Relaxed structures: RhP2

In RhP2, one Rh atom in 12 was replaced by Fe or Ni. All runs used one cell of 36 atoms, in which the atoms and the lattice relaxed.

RhP2 (P21/c), relaxed in r2SCAN (our DFT code):
{"group": "P2_1/c", "cell": {"a": 5.766, "b": 5.81, "c": 5.858, "beta": 112.47}, "sites": [["P", "4e", 0.1602, 0.6199, 0.8666], ["P", "4e", 0.3345, 0.1226, 0.1871], ["Rh", "4e", 0.2722, 0.0017, 0.7896]]}

RhP2 (started in P21/c), relaxed in PBEsol (our DFT code):
{"group": "P-1", "cell": {"a": 5.72, "b": 5.776, "c": 5.826, "alpha": 90.01, "beta": 112.66, "gamma": 90.0}, "sites": [["P", "2i", 0.1655, 0.6237, 0.311], ["P", "2i", 0.1655, 0.8762, 0.8111], ["P", "2i", 0.3399, 0.1218, 0.6304], ["P", "2i", 0.34, 0.3781, 0.1304], ["Rh", "2i", 0.2281, 0.501, 0.7087], ["Rh", "2i", 0.2281, 0.999, 0.2087]]}

RhP2 (started in P21/c), relaxed in SOGGA (VASP):
{"group": "P-1", "cell": {"a": 5.691, "b": 5.757, "c": 5.804, "alpha": 90.0, "beta": 112.82, "gamma": 90.01}, "sites": [["P", "2i", 0.1656, 0.876, 0.8099], ["P", "2i", 0.1656, 0.6239, 0.3099], ["P", "2i", 0.3395, 0.1225, 0.6292], ["P", "2i", 0.3395, 0.3774, 0.1292], ["Rh", "2i", 0.2282, 0.5008, 0.7079], ["Rh", "2i", 0.2282, 0.9991, 0.2079]]}

RhP2 (P21/c), relaxed in r2SCAN+rVV10 (our DFT code):
{"group": "P2_1/c", "cell": {"a": 5.753, "b": 5.799, "c": 5.846, "beta": 112.57}, "sites": [["P", "4e", 0.1603, 0.6202, 0.8669], ["P", "4e", 0.3344, 0.1228, 0.1873], ["Rh", "4e", 0.2721, 0.0016, 0.7898]]}

Fe substituting for Rh in RhP2 (P21/c), 1 in 12, relaxed in r2SCAN (our DFT code):
36
Lattice="5.7317 5.792 0.0008 2.2129 -5.7901 -5.3934 -3.5201 5.7953 -5.4024" pbc="T T T"
Fe -0.475 0.016 -9.67
P 3.152 5.104 -9.744
Rh 2.471 2.912 -9.228
P -1.035 2.097 -9.122
P 1.583 0.691 -8.85
P 4.973 5.116 -7.473
P -0.773 5.108 -7.37
P 1.948 -2.184 -7.082
P 1.949 3.609 -7.088
Rh -1.559 2.887 -6.97
Rh 4.168 2.891 -6.971
Rh 1.361 -0.001 -6.541
Rh 1.369 5.789 -6.534
P 3.576 0.707 -6.413
P 3.592 6.496 -6.422
P 0.559 2.206 -6.116
P 6.296 2.2 -6.11
P 0.566 8.002 -6.115
P 3.854 -2.218 -4.659
P 3.863 3.591 -4.684
P -1.904 3.68 -4.68
P 0.838 -0.706 -4.391
P 0.828 5.101 -4.386
Rh 3.057 0.005 -4.256
Rh 3.059 5.807 -4.27
Rh 0.251 2.914 -3.837
Rh 5.992 2.9 -3.832
P 2.468 2.188 -3.704
P 2.481 7.997 -3.727
P -0.546 0.697 -3.406
P 5.204 0.682 -3.419
P 2.759 5.096 -1.98
P 5.482 3.609 -1.683
Rh 1.952 2.883 -1.555
Rh 4.898 5.785 -1.126
P 1.383 0.693 -0.899

Fe substituting for Rh in RhP2 (P21/c), 1 in 12, relaxed in PBEsol (our DFT code):
36
Lattice="5.6833 5.7571 -0.0129 2.2082 -5.7562 -5.3611 -3.479 5.7619 -5.3569" pbc="T T T"
P 3.147 5.065 -9.672
Fe -0.443 0.012 -9.609
Rh 2.466 2.89 -9.161
P -1.003 2.071 -9.064
P 1.576 0.699 -8.779
P 4.958 5.074 -7.457
P -0.743 5.068 -7.335
P 1.945 -2.165 -7.026
P 1.944 3.594 -7.033
Rh -1.524 2.875 -6.927
Rh 4.155 2.878 -6.943
Rh 1.359 0.002 -6.491
Rh 1.367 5.758 -6.483
P 3.567 0.71 -6.388
P 3.583 6.463 -6.398
P 0.561 2.181 -6.058
P 6.25 2.175 -6.065
P 0.568 7.943 -6.058
P 3.837 -2.197 -4.651
P 3.849 3.581 -4.678
P -1.87 3.68 -4.66
P 0.836 -0.708 -4.352
P 0.826 5.066 -4.347
Rh 3.048 5.769 -4.257
Rh 3.046 0.001 -4.244
Rh 0.251 2.895 -3.802
Rh 5.946 2.879 -3.81
P 2.46 2.169 -3.696
P 2.474 7.946 -3.72
P -0.54 0.705 -3.362
P 5.162 0.687 -3.392
P 2.749 5.054 -1.99
P 5.437 3.593 -1.673
Rh 1.944 2.868 -1.558
Rh 4.856 5.753 -1.116
P 1.38 0.696 -0.902

Fe substituting for Rh in RhP2 (P21/c), 1 in 12, relaxed in SOGGA (VASP):
36
Lattice="5.6534 5.7365 -0.0237 2.2084 -5.7371 -5.339 -3.4524 5.7432 -5.3242" pbc="T T T"
Fe -0.42 0.011 -9.566
P 3.145 5.045 -9.624
Rh 2.467 2.879 -9.117
P -0.98 2.063 -9.023
P 1.583 0.702 -8.734
P 4.946 5.051 -7.439
P -0.727 5.047 -7.304
P 1.946 -2.156 -6.989
P 1.945 3.583 -6.996
Rh -1.501 2.866 -6.894
Rh 4.15 2.869 -6.921
Rh 1.362 0.003 -6.458
P 3.564 0.708 -6.37
Rh 1.369 5.74 -6.45
P 3.58 6.441 -6.38
P 0.57 2.17 -6.022
P 6.23 2.162 -6.04
P 0.575 7.912 -6.023
P 3.838 3.572 -4.67
P 3.825 -2.187 -4.641
P -1.852 3.674 -4.641
P 0.836 -0.707 -4.326
P 0.826 5.049 -4.321
Rh 3.041 0 -4.234
Rh 3.042 5.748 -4.246
Rh 0.253 2.885 -3.78
Rh 5.92 2.867 -3.798
P 2.456 2.16 -3.69
P 2.47 7.918 -3.713
P 5.142 0.687 -3.379
P -0.531 0.708 -3.336
P 2.739 5.032 -1.992
P 5.41 3.581 -1.668
Rh 1.939 2.858 -1.559
Rh 4.831 5.734 -1.115
P 1.379 0.695 -0.906

Fe substituting for Rh in RhP2 (P21/c), 1 in 12, relaxed in r2SCAN+rVV10 (our DFT code):
36
Lattice="5.7186 5.7807 -0.0053 2.2136 -5.7787 -5.3812 -3.5065 5.7842 -5.3846" pbc="T T T"
P 3.154 5.093 -9.72
Fe -0.463 0.016 -9.645
Rh 2.475 2.906 -9.205
P -1.022 2.092 -9.098
P 1.588 0.692 -8.826
P 4.97 5.104 -7.461
P -0.763 5.096 -7.352
P 1.95 -2.179 -7.063
P 1.95 3.602 -7.069
Rh -1.547 2.882 -6.951
Rh 4.167 2.886 -6.958
Rh 1.364 -0.001 -6.524
Rh 1.372 5.779 -6.517
P 3.576 0.707 -6.402
P 3.592 6.484 -6.41
P 0.564 2.199 -6.099
P 6.288 2.194 -6.098
P 0.571 7.985 -6.098
P 3.849 -2.211 -4.653
P 3.86 3.586 -4.678
P -1.895 3.676 -4.667
P 0.84 -0.705 -4.378
P 0.83 5.091 -4.373
Rh 3.057 5.795 -4.263
Rh 3.055 0.005 -4.249
Rh 0.253 2.908 -3.826
Rh 5.982 2.894 -3.827
P 2.468 2.183 -3.699
P 2.481 7.981 -3.722
P -0.541 0.698 -3.394
P 5.196 0.683 -3.414
P 2.755 5.084 -1.979
P 5.471 3.603 -1.682
Rh 1.95 2.878 -1.554
Rh 4.887 5.774 -1.126
P 1.382 0.692 -0.9

Fe substituting for Rh in RhP2 (P21/c), 1 in 12, relaxed in HSE06 (our DFT code):
36
Lattice="5.6852 5.7627 -0.0198 2.2181 -5.7645 -5.3575 -3.4708 5.7645 -5.3373" pbc="T T T"
P 3.168 5.068 -9.66
Fe -0.431 0.009 -9.589
Rh 2.486 2.889 -9.152
P -0.99 2.088 -9.041
P 1.608 0.684 -8.771
P 4.961 5.083 -7.434
P -0.743 5.077 -7.306
P 1.958 -2.174 -7.023
P 1.959 3.59 -7.027
Rh -1.516 2.87 -6.904
Rh 4.167 2.876 -6.929
Rh 1.374 -0.004 -6.483
Rh 1.38 5.758 -6.476
P 3.575 0.703 -6.378
P 3.592 6.46 -6.385
P 0.585 2.185 -6.052
P 6.275 2.181 -6.065
P 0.588 7.953 -6.048
P 3.847 3.576 -4.67
P 3.835 -2.204 -4.646
P -1.874 3.659 -4.644
P 0.848 -0.705 -4.347
P 0.838 5.071 -4.341
Rh 3.054 0.003 -4.234
Rh 3.055 5.774 -4.246
Rh 0.26 2.895 -3.8
Rh 5.958 2.883 -3.816
P 2.468 2.174 -3.686
P 2.48 7.953 -3.707
P -0.525 0.696 -3.362
P 5.182 0.68 -3.402
P 2.74 5.065 -1.979
P 5.443 3.594 -1.679
Rh 1.943 2.869 -1.552
Rh 4.858 5.757 -1.129
P 1.379 0.691 -0.899

Ni substituting for Rh in RhP2 (P21/c), 1 in 12, relaxed in r2SCAN (our DFT code):
36
Lattice="5.7622 5.7873 0.0232 2.1999 -5.7816 -5.4049 -3.5521 5.7829 -5.4314" pbc="T T T"
P 3.113 5.098 -9.823
Ni -0.442 0.009 -9.597
Rh 2.471 2.914 -9.264
P -1.061 2.146 -9.115
P 1.64 0.711 -8.85
P -0.802 5.11 -7.368
P 4.962 5.097 -7.4
P 1.931 -2.185 -7.101
P 1.939 3.606 -7.111
Rh -1.602 2.895 -6.98
Rh 4.153 2.889 -6.968
Rh 1.331 -0.006 -6.57
Rh 1.355 5.781 -6.555
P 3.557 0.704 -6.419
P 3.562 6.507 -6.428
P 0.532 2.208 -6.138
P 6.288 2.194 -6.125
P 0.541 7.988 -6.147
P 3.879 -2.21 -4.661
P -1.884 3.629 -4.682
P 3.879 3.582 -4.671
P 0.84 -0.714 -4.416
P 0.841 5.08 -4.407
Rh 3.055 0.004 -4.253
Rh 3.063 5.801 -4.278
Rh 0.25 2.908 -3.856
Rh 6.031 2.885 -3.838
P 2.465 2.179 -3.698
P 2.48 7.987 -3.714
P -0.568 0.691 -3.458
P 5.227 0.68 -3.415
P 2.739 5.08 -1.993
P 5.488 3.614 -1.692
Rh 1.937 2.87 -1.536
Rh 4.868 5.777 -1.173
P 1.319 0.689 -0.935

Ni substituting for Rh in RhP2 (P21/c), 1 in 12, relaxed in PBEsol (our DFT code):
36
Lattice="5.7146 5.7548 0.0083 2.1955 -5.749 -5.3721 -3.509 5.7505 -5.384" pbc="T T T"
P 3.112 5.062 -9.745
Ni -0.416 0.005 -9.551
Rh 2.47 2.894 -9.193
P -1.025 2.121 -9.061
P 1.637 0.719 -8.773
P 4.948 5.057 -7.385
P -0.769 5.071 -7.333
P 1.936 3.592 -7.054
P 1.929 -2.166 -7.044
Rh -1.565 2.881 -6.938
Rh 4.143 2.876 -6.941
Rh 1.33 -0.002 -6.515
Rh 1.355 5.752 -6.501
P 3.547 0.706 -6.395
P 3.553 6.476 -6.406
P 0.536 2.183 -6.078
P 6.244 2.171 -6.079
P 0.545 7.932 -6.087
P 3.865 -2.187 -4.653
P -1.85 3.625 -4.666
P 3.868 3.574 -4.665
P 0.84 -0.717 -4.375
P 0.842 5.047 -4.365
Rh 3.055 5.765 -4.267
Rh 3.047 -0.001 -4.24
Rh 0.252 2.89 -3.818
Rh 5.986 2.866 -3.814
P 2.459 2.161 -3.689
P 2.476 7.936 -3.708
P -0.561 0.7 -3.411
P 5.184 0.686 -3.386
P 2.731 5.04 -2.005
P 5.443 3.599 -1.682
Rh 1.93 2.857 -1.541
Rh 4.829 5.747 -1.159
P 1.317 0.693 -0.939

Ni substituting for Rh in RhP2 (P21/c), 1 in 12, relaxed in SOGGA (VASP):
36
Lattice="5.6852 5.7355 -0.0032 2.1952 -5.73 -5.3491 -3.4807 5.7319 -5.35" pbc="T T T"
P 3.112 5.043 -9.692
Ni -0.395 0.004 -9.511
Rh 2.473 2.884 -9.147
P -0.999 2.112 -9.021
P 1.644 0.721 -8.726
P 4.935 5.036 -7.368
P -0.75 5.051 -7.302
P 1.929 -2.157 -7.005
P 1.936 3.581 -7.015
Rh -1.542 2.873 -6.905
Rh 4.137 2.867 -6.919
Rh 1.332 -0.002 -6.48
Rh 1.358 5.734 -6.466
P 3.544 0.704 -6.378
P 3.55 6.456 -6.388
P 6.224 2.16 -6.053
P 0.553 7.902 -6.05
P 0.544 2.172 -6.041
P 3.858 3.566 -4.656
P 3.854 -2.176 -4.644
P -1.831 3.619 -4.646
P 0.841 -0.716 -4.347
P 0.842 5.03 -4.337
Rh 3.051 5.745 -4.256
Rh 3.042 -0.002 -4.23
Rh 0.256 2.88 -3.794
Rh 5.961 2.856 -3.801
P 2.457 2.153 -3.683
P 2.474 7.909 -3.701
P -0.551 0.702 -3.383
P 5.163 0.687 -3.372
P 2.722 5.02 -2.007
P 5.416 3.588 -1.677
Rh 1.926 2.848 -1.542
Rh 4.806 5.729 -1.153
P 1.318 0.693 -0.943

Ni substituting for Rh in RhP2 (P21/c), 1 in 12, relaxed in r2SCAN+rVV10 (our DFT code):
36
Lattice="5.7495 5.7766 0.0165 2.2011 -5.7707 -5.3924 -3.5379 5.7722 -5.4126" pbc="T T T"
P 3.119 5.088 -9.796
Ni -0.43 0.008 -9.573
Rh 2.476 2.908 -9.24
P -1.046 2.14 -9.092
P 1.646 0.712 -8.826
P 4.959 5.086 -7.389
P -0.792 5.099 -7.349
P 1.934 -2.18 -7.081
P 1.942 3.6 -7.092
Rh -1.589 2.89 -6.96
Rh 4.153 2.884 -6.955
Rh 1.334 -0.005 -6.552
Rh 1.359 5.771 -6.538
P 3.557 0.704 -6.408
P 3.562 6.496 -6.417
P 0.538 2.201 -6.12
P 6.281 2.188 -6.114
P 0.547 7.971 -6.129
P 3.875 -2.204 -4.654
P -1.875 3.626 -4.669
P 3.876 3.578 -4.664
P 0.842 -0.714 -4.403
P 0.843 5.07 -4.394
Rh 3.062 5.79 -4.271
Rh 3.054 0.003 -4.246
Rh 0.253 2.902 -3.844
Rh 6.021 2.879 -3.833
P 2.466 2.175 -3.692
P 2.481 7.971 -3.71
P -0.562 0.692 -3.446
P 5.219 0.68 -3.41
P 2.735 5.069 -1.993
P 5.477 3.608 -1.691
Rh 1.935 2.865 -1.535
Rh 4.859 5.766 -1.173
P 1.318 0.689 -0.935

Ni substituting for Rh in RhP2 (P21/c), 1 in 12, relaxed in HSE06 (our DFT code):
36
Lattice="5.7253 5.7603 -0.0016 2.2068 -5.7525 -5.3627 -3.5052 5.7549 -5.3666" pbc="T T T"
P 3.133 5.075 -9.743
Ni -0.39 0.007 -9.494
Rh 2.497 2.903 -9.187
P -1.014 2.133 -9.024
P 1.679 0.717 -8.768
P 4.952 5.068 -7.352
P -0.765 5.085 -7.3
P 1.952 3.592 -7.051
P 1.941 -2.173 -7.037
Rh -1.557 2.885 -6.906
Rh 4.152 2.876 -6.924
Rh 1.34 -0.006 -6.513
Rh 1.374 5.755 -6.499
P 3.555 0.703 -6.385
P 3.567 6.482 -6.388
P 0.555 2.195 -6.079
P 6.27 2.179 -6.093
P 0.565 7.95 -6.093
P 3.87 -2.197 -4.635
P -1.847 3.617 -4.632
P 3.873 3.569 -4.648
P 0.85 -0.713 -4.374
P 0.86 5.054 -4.364
Rh 3.066 5.774 -4.255
Rh 3.052 0.004 -4.229
Rh 0.269 2.893 -3.816
Rh 6.005 2.87 -3.829
P 2.469 2.167 -3.676
P 2.486 7.949 -3.696
P -0.546 0.692 -3.42
P 5.208 0.68 -3.402
P 2.723 5.051 -1.996
P 5.459 3.603 -1.699
Rh 1.927 2.856 -1.534
Rh 4.84 5.752 -1.188
P 1.315 0.686 -0.929
